Relaxed structures: TiNb3B4

In TiNb3B4, every Ti atom was replaced by Ta or W. Each began in the structure of TiNb3B4, and the atoms and the lattice relaxed within its symmetry.

TiNb3B4 (Cm), relaxed in r2SCAN+SOC (our DFT code):
{"group": "Cm", "cell": {"a": 6.57, "b": 6.268, "c": 4.653, "beta": 110.65}, "sites": [["B", "2a", 0.0947, 0, 0.8853], ["B", "2a", 0.0982, 0.5, 0.8861], ["B", "4b", 0.154, 0.2496, 0.1163], ["Nb", "2a", 0.4473, 0, 0.2913], ["Nb", "4b", 0.3024, 0.2505, 0.7088], ["Ti", "2a", 0.447, 0.5, 0.2871]]}

TiNb3B4 (Cm), relaxed in MS-PBEl (VASP):
{"group": "Cm", "cell": {"a": 6.577, "b": 6.266, "c": 4.647, "beta": 110.72}, "sites": [["B", "2a", 0.1522, 0, 0.1147], ["B", "2a", 0.1555, 0.5, 0.1156], ["B", "4b", 0.096, 0.2502, 0.8835], ["Nb", "2a", 0.3027, 0, 0.7087], ["Nb", "4b", 0.4477, 0.2504, 0.2912], ["Ti", "2a", 0.3021, 0.5, 0.7114]]}

TiNb3B4 (Cm), relaxed in HISS (our DFT code):
{"group": "Cm", "cell": {"a": 6.514, "b": 6.232, "c": 4.617, "beta": 110.64}, "sites": [["B", "2a", 0.0945, 0, 0.8841], ["B", "2a", 0.098, 0.5, 0.8848], ["B", "4b", 0.1543, 0.2495, 0.118], ["Nb", "2a", 0.4475, 0, 0.2917], ["Nb", "4b", 0.3022, 0.2505, 0.7083], ["Ti", "2a", 0.447, 0.5, 0.2867]]}

TaNb3B4 (Cm), relaxed in PBEsol (our DFT code):
{"group": "Cm", "cell": {"a": 6.548, "b": 6.3, "c": 4.638, "beta": 110.67}, "sites": [["B", "2a", 0.0951, 0, 0.8811], ["B", "2a", 0.0958, 0.5, 0.8829], ["B", "4b", 0.1546, 0.25, 0.1183], ["Nb", "2a", 0.4476, 0, 0.291], ["Nb", "4b", 0.3023, 0.25, 0.7089], ["Ta", "2a", 0.4476, 0.5, 0.2907]]}

TaNb3B4 (Cm), relaxed in r2SCAN+SOC (our DFT code):
{"group": "Cm", "cell": {"a": 6.585, "b": 6.327, "c": 4.664, "beta": 110.67}, "sites": [["B", "2a", 0.0951, 0, 0.8816], ["B", "2a", 0.0961, 0.5, 0.8837], ["B", "4b", 0.1545, 0.25, 0.1179], ["Nb", "2a", 0.4475, 0, 0.2907], ["Nb", "4b", 0.3024, 0.25, 0.7091], ["Ta", "2a", 0.4474, 0.5, 0.29]]}

TaNb3B4 (Cm), relaxed in HISS (our DFT code):
{"group": "Cm", "cell": {"a": 6.553, "b": 6.289, "c": 4.631, "beta": 110.72}, "sites": [["B", "2a", 0.1543, 0, 0.1171], ["B", "2a", 0.1548, 0.5, 0.1188], ["B", "4b", 0.0955, 0.25, 0.8821], ["Nb", "2a", 0.3022, 0, 0.7093], ["Nb", "4b", 0.4478, 0.25, 0.2905], ["Ta", "2a", 0.3022, 0.5, 0.7095]]}

TaNb3B4 (Cm), relaxed in HSE06 (our DFT code):
{"group": "Cm", "cell": {"a": 6.569, "b": 6.306, "c": 4.642, "beta": 110.71}, "sites": [["B", "2a", 0.1543, 0, 0.1173], ["B", "2a", 0.1548, 0.5, 0.1189], ["B", "4b", 0.0954, 0.25, 0.8819], ["Nb", "2a", 0.3022, 0, 0.7091], ["Nb", "4b", 0.4478, 0.25, 0.2908], ["Ta", "2a", 0.3021, 0.5, 0.7092]]}

Nb3WB4 (Cm), relaxed in PBEsol (our DFT code):
{"group": "Cm", "cell": {"a": 6.482, "b": 6.265, "c": 4.602, "beta": 110.65}, "sites": [["B", "2a", 0.0942, 0, 0.8808], ["B", "2a", 0.0973, 0.5, 0.8852], ["B", "4b", 0.1551, 0.2493, 0.1203], ["Nb", "2a", 0.4481, 0, 0.2922], ["Nb", "4b", 0.3017, 0.2498, 0.7079], ["W", "2a", 0.4469, 0.5, 0.2854]]}

Nb3WB4 (Cm), relaxed in r2SCAN+SOC (our DFT code):
{"group": "Cm", "cell": {"a": 6.518, "b": 6.291, "c": 4.626, "beta": 110.65}, "sites": [["B", "2a", 0.0944, 0, 0.8819], ["B", "2a", 0.0976, 0.5, 0.8858], ["B", "4b", 0.1549, 0.2492, 0.1199], ["Nb", "2a", 0.4481, 0, 0.292], ["Nb", "4b", 0.3017, 0.2498, 0.708], ["W", "2a", 0.4466, 0.5, 0.2844]]}

Nb3WB4 (Cm), relaxed in MS-PBEl (VASP):
{"group": "Cm", "cell": {"a": 6.52, "b": 6.284, "c": 4.617, "beta": 110.7}, "sites": [["B", "2a", 0.0945, 0, 0.8809], ["B", "2a", 0.0971, 0.5, 0.8852], ["B", "4b", 0.155, 0.2493, 0.1201], ["Nb", "2a", 0.4481, 0, 0.2924], ["Nb", "4b", 0.3017, 0.2499, 0.7077], ["W", "2a", 0.447, 0.5, 0.2859]]}

Nb3WB4 (Cm), relaxed in HISS (our DFT code):
{"group": "Cm", "cell": {"a": 6.477, "b": 6.257, "c": 4.59, "beta": 110.71}, "sites": [["B", "2a", 0.0939, 0, 0.8795], ["B", "2a", 0.0967, 0.5, 0.8838], ["B", "4b", 0.1555, 0.2492, 0.1215], ["Nb", "2a", 0.448, 0, 0.2923], ["Nb", "4b", 0.3018, 0.2499, 0.708], ["W", "2a", 0.4469, 0.5, 0.2855]]}

Nb3WB4 (Cm), relaxed in HSE06 (our DFT code):
{"group": "Cm", "cell": {"a": 6.491, "b": 6.272, "c": 4.605, "beta": 110.7}, "sites": [["B", "2a", 0.0938, 0, 0.8795], ["B", "2a", 0.0967, 0.5, 0.8838], ["B", "4b", 0.1556, 0.2492, 0.1215], ["Nb", "2a", 0.448, 0, 0.2925], ["Nb", "4b", 0.3017, 0.2499, 0.7078], ["W", "2a", 0.447, 0.5, 0.2856]]}
